CsAcCl4 (Fd-3m)

This crystal was derived from KAcCl4 (P4/mmm) by rearranging the K and Ac atoms into a pattern of space group Fd-3m, then replacing K by Cs.

Structure relaxed by HSE06 in the program VASP. Relaxed separately: r2SCAN (VASP), the machine-learned potential PET-MAD-S 1.6 and PBEsol (VASP).

Computing times, on virtual CPUs of a shared Intel Xeon server
Method | k-points | One run
HSE06 (VASP) | 2×2×2 | 14 min on 16 CPUs
PBEsol (VASP) | 3×3×3 | 5.4 min on 2 CPUs
r2SCAN (VASP) | 3×3×3 | 4.6 min on 6 CPUs
PET-MAD-S 1.6 | n/a | under 1 s on 1 CPU
One run is the wall time to compute the 24-atom cell from scratch, at fixed geometry with those k-points, plus any analysis of its bands, orbitals and charges, which differs between methods. Semilocal runs correct the energies, forces and stresses of HSE06 (VASP) for a coarse k-mesh, and a single run's time leaves them out.

Spin-orbit coupling is left out of the properties listed below, though the crystal holds Ac. The HSE06 k-mesh is coarse, which can put its gap about 0.05 eV off.

Cubic, Fd-3m (No. 227, origin choice 1), with a = 14.957 Å
Cl 48f (0, 0, 0.2807), 8a (0, 0, 0), 8b (0, 0, 1/2)
Cs 16c (0.1250, 0.1250, 0.1250)
Ac 16d (0.1250, 0.1250, 0.6250)

Cs has 8 Cl at 3.24 to 3.52 Å; Ac has 8 Cl at 3.00 to 3.24 Å.

Band gap (eV): HSE06 gives 4.96, r2SCAN gives 4.16, PBEsol gives 3.61
Formation energy (eV/atom): HSE06 gives −2.445, r2SCAN gives −2.608, PET-MAD-S 1.6 gives −2.566, PBEsol gives −2.330
Volume per atom (Å³): HSE06 gives 34.86, r2SCAN gives 34.66, PET-MAD-S 1.6 gives 34.51, PBEsol gives 33.24
Bulk modulus (GPa): PET-MAD-S 1.6 gives 26
Harmonic-mean electron mass (m_e): r2SCAN gives 1.022, PBEsol gives 0.939

In HSE06 the gap is direct in this ordered cell; the valence edge is mainly Cl p; the conduction edge is mainly Ac d.

At 0 K, PET-MAD-S 1.6 finds no imaginary vibration at the zone centre.